MgCd2PbSSe3 (Pm)

MgCd2PbSSe3 was built from Cd3HgSSe3 (Amm2; itself made from CdSe by substitution) by replacing 33.3% of the Cd by Mg in an ordered pattern, then replacing Hg by Pb.

Method
We optimised the atoms and lattice with plane-wave HSE06 in our DFT code, keeping the symmetry. For comparison we relaxed it with r2SCAN (our DFT code).

Computing times, on virtual CPUs of a shared AMD EPYC server
Method | k-points | One run
HSE06 (our DFT code) | 4×2×2 | 87 s on 1 CPU
r2SCAN (our DFT code) | 6×4×4 | 1.8 min on 1 CPU
r2SCAN+SOC (our DFT code) | 6×4×4 | 2.2 min on 2 CPUs
B3PW91 (VASP) | 4×2×2 | not given
One run is the wall time to compute the 8-atom cell from scratch, at fixed geometry with those k-points, plus any analysis of its bands, orbitals and charges, which differs between methods. Semilocal runs correct the energies, forces and stresses of HSE06 (our DFT code) and B3PW91 (VASP) for a coarse k-mesh, and a single run's time leaves them out.

Spin-orbit coupling is left out of the properties listed below, though the crystal holds Pb. The formation energy's elemental references include the S8 molecule. The HSE06 k-mesh is coarse, which can put its gap about 0.05 eV off.

Structure
data_MgCd2PbSSe3
_symmetry_space_group_name_H-M 'Pm'
_symmetry_Int_Tables_number 6
_cell_length_a 7.232
_cell_length_b 4.379
_cell_length_c 7.972
_cell_angle_alpha 90
_cell_angle_beta 112.69
_cell_angle_gamma 90
loop_
_atom_site_label
_atom_site_fract_x
_atom_site_fract_y
_atom_site_fract_z
S1 0.8732 0 0.1635
Se1 0.4084 0 0.6428
Se2 0.9049 0.5 0.5878
Se3 0.359 0.5 0.128
Mg1 0.0187 0 0.493
Cd1 0.4905 0 0.0103
Cd2 0.5138 0.5 0.4979
Pb1 0.9315 0.5 0.9767

Properties
Property | Method and value
Band gap (eV) | HSE06 gives 1.21, r2SCAN gives 0.91
Formation energy (eV/atom) | HSE06 gives −0.813, r2SCAN gives −0.853
Volume per atom (Å³) | HSE06 gives 29.11, r2SCAN gives 28.61
Harmonic-mean electron mass (m_e) | r2SCAN gives 0.246

In HSE06 the gap is indirect. All-electron PBEsol in the program FLEUR disagrees on the band gap, giving 0.34 eV. BEEF-vdW typically makes a semiconductor's gap 0.9 eV too narrow. BEEF-vdW in the program VASP disagrees on the band gap, giving 0.50 eV.

Stability
At 0 K, HSE06 finds no imaginary vibration at the zone centre, though PBEsol in our DFT code finds almost no stiffness against one strain.